Zr2WSi6 (C222)

Zr2WSi6 was modelled from Zr2MoSi6 (C222; itself made from Ti2MoSi6 by substitution) by replacing Mo by W.

r2SCAN: meta-GGA DFT (our DFT code), gave the structure
PBEsol: plane-wave DFT (our DFT code), relaxed for itself

Computing times, on virtual CPUs of a shared AMD EPYC server
Method | k-points | One run
r2SCAN (our DFT code) | 8×8×5 | 61 s on 1 CPU
PBEsol (our DFT code) | 8×8×5 | 25 s on 1 CPU
r2SCAN+rVV10 (VASP) | 8×8×5 | not given
HSE06 (our DFT code) | 8×8×5 | 74 s on 4 CPUs
One run is the wall time to compute the 9-atom cell from scratch, at fixed geometry with those k-points, plus any analysis of its bands, orbitals and charges, which differs between methods.

The resistivity is only the part that phonons cause in a perfect, ordered crystal, by the Boltzmann equation with harmonic phonons and no thermal expansion. In tests, half of 74 compounds measured 1.1 to 2 times r2SCAN's value, or 1.2 to 2.1 times PBEsol's, in part from their defects. A quarter measured more, carbides often several times as much, and a few about a third less than was computed. Spin-orbit coupling is left out, and can matter with W: in tests with Ta, W, Re, Ir and Pt, leaving it out put the resistivity 4 to 36% low. The mean over directions is the inverse of the mean conductivity, and is near a polycrystal's value.

Formation energy (eV/atom): r2SCAN gives −0.414, PBEsol gives −0.565
Volume per atom (Å³): r2SCAN gives 15.35, PBEsol gives 15.11
Resistivity from phonons at 300 K (mean over directions), in μΩ cm: r2SCAN gives 20.3, PBEsol gives 19.2
Bulk modulus (GPa): PBEsol gives 167

It has no band gap in r2SCAN, and the states at the Fermi level are mainly Zr d, Si p and W d. It has none in HSE06 either. VdW-DF2 in the program VASP disagrees on the formation energy, giving −0.070 eV/atom.

At 0 K, r2SCAN finds no imaginary vibration in a supercell of 162 atoms.

The crystal is orthorhombic (C222). Its primitive cell in fractional coordinates:
a, b, c = 4.899, 4.899, 6.692 Å; α, β, γ = 90°, 90°, 120.65°
Si 0.1628 0.8372 0
Si 0.1583 0.3116 0.6762
Si 0.6884 0.8417 0.3238
Si 0.8372 0.1628 0
Si 0.8417 0.6884 0.6762
Si 0.3116 0.1583 0.3238
Zr 0.5 0 0.6654
Zr 0 0.5 0.3346
W 0.5 0.5 0